Relaxed structures: Ga2NP

One point defect at a time was put into Ga2NP: N vacancy; N interstitial. The perfect cell has 36 atoms. Its lattice was held, and the atoms relaxed.

A neutral N interstitial in Ga2NP (P3m1), 36-atom cell, relaxed in PBEsol (VASP):
37
Lattice="0 6.0675 5.839 -5.2546 3.0337 -5.839 -5.2546 -3.0337 5.839" pbc="T T T"
Ga -5.24 3.084 -3.12
P -5.345 3.036 -0.769
Ga -5.26 1.008 0.232
Ga -5.182 7.121 0.218
Ga -1.809 0.953 0.258
Ga -8.748 1.093 0.271
Ga -3.583 4.024 0.258
Ga -7.051 4.108 0.266
N -1.834 0.947 2.192
N -5.264 1.006 2.187
N -8.724 1.081 2.203
N -3.6 4.006 2.192
N -6.882 4.097 2.206
N -5.191 7.115 2.181
Ga -7.014 -0.005 2.658
Ga -3.493 -0.009 2.74
Ga -1.965 2.91 2.714
Ga -5.258 3.047 2.74
Ga -6.913 6.121 2.749
Ga -3.452 6.055 2.719
Ga -8.544 3.111 2.801
P -7.272 -0.154 4.932
P -3.54 0.06 5.082
P -8.685 3.006 5.138
P -5.221 2.972 5.082
P -1.687 3.071 5.053
P -3.546 5.988 5.07
P -7.034 6.051 5.105
Ga -5.516 0.86 5.821
Ga -6.93 4.013 6.11
Ga -3.471 3.974 6.105
N -5.796 0.699 7.648
N -6.929 4.039 8.042
N -3.396 4.126 8.045
N -4.72 1.32 8.276
Ga -5.081 3.18 8.64
P -5.243 3.111 10.977
